Relaxed structures: SiO2

In SiO2, one Si atom in 12 was replaced by Na, Nb or Re. All runs used one cell of 36 atoms, in which the atoms and the lattice relaxed.

Na substituting for Si in SiO2 (P6322), 1 in 12, spin-polarized, relaxed in r2SCAN (doubtful: the cell's symmetry or starting geometry may have kept it from a lower structure):
{"group": "P3", "cell": {"a": 8.76, "c": 8.832}, "sites": [["Na", "1a", 0, 0, 0.912], ["O", "1a", 0, 0, 0.6688], ["O", "1b", "1/3", "2/3", 0.7687], ["O", "1c", "2/3", "1/3", 0.7464], ["O", "3d", 0.0044, 0.5825, 0.2604], ["O", "3d", 0.0387, 0.8507, 0.418], ["O", "3d", 0.147, 0.6387, 0.5296], ["O", "3d", 0.1905, 0.7167, 0.0117], ["O", "3d", 0.2417, 0.1537, 0.0663], ["O", "3d", 0.4731, 0.2823, 0.5048], ["O", "3d", 0.5433, 0.4082, 0.9888], ["Si", "1a", 0, 0, 0.4898], ["Si", "1b", "1/3", "2/3", 0.587], ["Si", "1b", "1/3", "2/3", 0.9492], ["Si", "1c", "2/3", "1/3", 0.5643], ["Si", "1c", "2/3", "1/3", 0.9266], ["Si", "3d", 0.0005, 0.6521, 0.4302], ["Si", "3d", 0.3708, 0.3676, 0.0858]]}

Na substituting for Si in SiO2 (P6322), 1 in 12, spin-polarized, relaxed in PBEsol (doubtful: the cell's symmetry or starting geometry may have kept it from a lower structure):
{"group": "P3", "cell": {"a": 8.829, "c": 8.859}, "sites": [["Na", "1a", 0, 0, 0.9224], ["O", "1a", 0, 0, 0.6745], ["O", "1b", "1/3", "2/3", 0.7668], ["O", "1c", "2/3", "1/3", 0.7483], ["O", "3d", 0.0033, 0.5888, 0.2591], ["O", "3d", 0.0392, 0.8505, 0.428], ["O", "3d", 0.1465, 0.6354, 0.5273], ["O", "3d", 0.1878, 0.7122, 0.0095], ["O", "3d", 0.249, 0.1561, 0.0548], ["O", "3d", 0.4741, 0.2841, 0.5063], ["O", "3d", 0.5527, 0.4186, 0.9914], ["Si", "1a", 0, 0, 0.4927], ["Si", "1b", "1/3", "2/3", 0.5854], ["Si", "1b", "1/3", "2/3", 0.9483], ["Si", "1c", "2/3", "1/3", 0.5663], ["Si", "1c", "2/3", "1/3", 0.9294], ["Si", "3d", 0.3494, 0.3492, 0.4307], ["Si", "3d", 0.3715, 0.3652, 0.0815]]}

Na substituting for Si in SiO2 (P6322), 1 in 12, spin-polarized, relaxed in HSEsol (doubtful: the cell's symmetry or starting geometry may have kept it from a lower structure):
{"group": "P3", "cell": {"a": 8.829, "c": 8.8}, "sites": [["Na", "1b", "1/3", "2/3", 0.9056], ["O", "1a", 0, 0, 0.766], ["O", "1b", "1/3", "2/3", 0.6701], ["O", "1c", "2/3", "1/3", 0.7487], ["O", "3d", 0.042, 0.188, 0.0096], ["O", "3d", 0.0939, 0.5077, 0.0663], ["O", "3d", 0.1771, 0.0107, 0.5269], ["O", "3d", 0.178, 0.4875, 0.4149], ["O", "3d", 0.3274, 0.0815, 0.2616], ["O", "3d", 0.4719, 0.2077, 0.991], ["O", "3d", 0.516, 0.1463, 0.5082], ["Si", "1a", 0, 0, 0.5836], ["Si", "1a", 0, 0, 0.946], ["Si", "1b", "1/3", "2/3", 0.495], ["Si", "1c", "2/3", "1/3", 0.5661], ["Si", "1c", "2/3", "1/3", 0.9282], ["Si", "3d", 0.3318, 0.011, 0.4317], ["Si", "3d", 0.335, 0.0405, 0.0868]]}

Nb substituting for Si in SiO2 (P6322), 1 in 12, spin-polarized, relaxed in r2SCAN (doubtful: the cell's symmetry or starting geometry may have kept it from a lower structure):
{"group": "P3", "cell": {"a": 8.843, "c": 8.701}, "sites": [["Nb", "1b", "1/3", "2/3", 0.0652], ["O", "1a", 0, 0, 0.2489], ["O", "1b", "1/3", "2/3", 0.2863], ["O", "1c", "2/3", "1/3", 0.2422], ["O", "3d", 0.0488, 0.1915, 0.4933], ["O", "3d", 0.1444, 0.5216, 0.5359], ["O", "3d", 0.178, 0.4421, 0.978], ["O", "3d", 0.1975, 0.0803, 0.0032], ["O", "3d", 0.3294, 0.0419, 0.7464], ["O", "3d", 0.4769, 0.1868, 0.4858], ["O", "3d", 0.522, 0.1438, 0.9965], ["Si", "1a", 0, 0, 0.065], ["Si", "1a", 0, 0, 0.4329], ["Si", "1b", "1/3", "2/3", 0.4719], ["Si", "1c", "2/3", "1/3", 0.0583], ["Si", "1c", "2/3", "1/3", 0.4263], ["Si", "3d", 0.3276, 0.0212, 0.9298], ["Si", "3d", 0.3318, 0.0084, 0.5654]]}

Nb substituting for Si in SiO2 (P6322), 1 in 12, spin-polarized, relaxed in PBEsol (doubtful: the cell's symmetry or starting geometry may have kept it from a lower structure):
{"group": "P3", "cell": {"a": 8.891, "c": 8.726}, "sites": [["Nb", "1c", "2/3", "1/3", 0.9349], ["O", "1a", 0, 0, 0.7572], ["O", "1b", "1/3", "2/3", 0.7513], ["O", "1c", "2/3", "1/3", 0.7155], ["O", "3d", 0.0427, 0.8533, 0.5135], ["O", "3d", 0.0441, 0.7068, 0.2534], ["O", "3d", 0.1422, 0.6187, 0.5068], ["O", "3d", 0.1892, 0.1448, 0.0033], ["O", "3d", 0.2154, 0.746, 0.9972], ["O", "3d", 0.4781, 0.29, 0.4657], ["O", "3d", 0.5112, 0.4006, 0.0203], ["Si", "1a", 0, 0, 0.5729], ["Si", "1a", 0, 0, 0.9414], ["Si", "1b", "1/3", "2/3", 0.5671], ["Si", "1b", "1/3", "2/3", 0.9355], ["Si", "1c", "2/3", "1/3", 0.5297], ["Si", "3d", 0.0095, 0.6746, 0.4349], ["Si", "3d", 0.026, 0.6871, 0.0697]]}

Re substituting for Si in SiO2 (P6322), 1 in 12, spin-polarized, relaxed in r2SCAN (doubtful: the cell's symmetry or starting geometry may have kept it from a lower structure):
{"group": "P3", "cell": {"a": 8.729, "c": 8.726}, "sites": [["O", "1a", 0, 0, 0.7131], ["O", "1b", "1/3", "2/3", 0.7584], ["O", "1c", "2/3", "1/3", 0.7486], ["O", "3d", 0.0536, 0.8594, 0.4655], ["O", "3d", 0.1386, 0.6132, 0.5151], ["O", "3d", 0.1935, 0.7226, 0.0026], ["O", "3d", 0.2169, 0.142, 0.0328], ["O", "3d", 0.3783, 0.3771, 0.253], ["O", "3d", 0.4709, 0.2758, 0.5038], ["O", "3d", 0.5408, 0.4064, 0.9932], ["Re", "1a", 0, 0, 0.9272], ["Si", "1a", 0, 0, 0.5271], ["Si", "1b", "1/3", "2/3", 0.575], ["Si", "1b", "1/3", "2/3", 0.9417], ["Si", "1c", "2/3", "1/3", 0.5653], ["Si", "1c", "2/3", "1/3", 0.9323], ["Si", "3d", 0.3436, 0.3427, 0.4335], ["Si", "3d", 0.3517, 0.3483, 0.0709]]}

Re substituting for Si in SiO2 (P6322), 1 in 12, spin-polarized, relaxed in PBEsol (doubtful: the cell's symmetry or starting geometry may have kept it from a lower structure):
{"group": "P3", "cell": {"a": 8.768, "c": 8.756}, "sites": [["O", "1a", 0, 0, 0.7141], ["O", "1b", "1/3", "2/3", 0.758], ["O", "1c", "2/3", "1/3", 0.7489], ["O", "3d", 0.0539, 0.8595, 0.4667], ["O", "3d", 0.1384, 0.6128, 0.5146], ["O", "3d", 0.1937, 0.723, 0.0023], ["O", "3d", 0.2149, 0.1407, 0.0324], ["O", "3d", 0.3768, 0.3757, 0.2529], ["O", "3d", 0.4709, 0.2758, 0.5039], ["O", "3d", 0.5394, 0.4049, 0.9934], ["Re", "1a", 0, 0, 0.9261], ["Si", "1a", 0, 0, 0.5277], ["Si", "1b", "1/3", "2/3", 0.5745], ["Si", "1b", "1/3", "2/3", 0.9416], ["Si", "1c", "2/3", "1/3", 0.5654], ["Si", "1c", "2/3", "1/3", 0.9328], ["Si", "3d", 0.3434, 0.3425, 0.4337], ["Si", "3d", 0.35, 0.3471, 0.0706]]}
